Monoclinic CoPd5C2 from first principles

CoPd5C2 was derived from Ni3C (R-3c) by replacing 83.3% of the Ni by Pd in an ordered pattern, then replacing Ni by Co.

r2SCAN: meta-GGA DFT, gave the structure
HSE06: hybrid DFT, relaxed for itself
PBEsol: plane-wave DFT, relaxed for itself
MACE-MPA-0: machine-learned potential, relaxed for itself

Computing times, on virtual CPUs of a shared AMD EPYC server
Method | k-points | One run
r2SCAN | 9×9×9 | 3.9 min on 1 CPU
PBEsol | 9×9×9 | 2.1 min on 1 CPU
r2SCAN+rVV10 | 9×9×9 | 2.4 min on 1 CPU
HSE03 | 7×7×7 | 1.7 min on 6 CPUs
HSE06 | 7×7×7 | 1.8 min on 6 CPUs
MACE-MPA-0 | n/a | under 1 s on 1 CPU
One run is the wall time to compute the 8-atom cell from scratch, at fixed geometry with those k-points, plus any analysis of its bands, orbitals and charges, which differs between methods.

The properties listed below are for a state with no moment on Co. The formation energy's elemental references include diamond-cubic C. HSE06 tends to make a metal's bands too wide and its moments too large, so a GGA is often nearer to measurement. The density of states is a broadened average over interpolated bands, and can be 20% or more from the value at the Fermi level itself.

Property | r2SCAN | HSE06 | PBEsol | MACE-MPA-0
Formation energy (eV/atom) | 0.204 | 0.221 | 0.159 | 0.242
Volume per atom (Å³) | 12.50 | 12.37 | 12.20 | 12.94
Bulk modulus (GPa) | n/a | n/a | n/a | 140
Density of states at E_F (states/eV per atom) | 0.50 | 0.33 | 0.54 | n/a

It has no band gap in r2SCAN, and the states at the Fermi level are mainly Pd d and Co d. It has none in HSE03 or HSE06 either.

At 0 K, MACE-MPA-0 finds no imaginary vibration in a supercell of 64 atoms. In r2SCAN it is unstable against its elements.

The crystal is monoclinic (C2). Its primitive cell in fractional coordinates:
a, b, c = 5.44, 5.653, 5.44 Å; α, β, γ = 52.65°, 55.03°, 52.65°
C 0.5211 0.4738 0.5259
C 0.9741 0.0262 0.9789
Pd 0.0783 0.4175 0.76
Pd 0.9283 0.583 0.2418
Pd 0.74 0.0825 0.4217
Pd 0.2582 0.917 0.5717
Pd 0.4135 0.75 0.0865
Co 0.5864 0.25 0.9136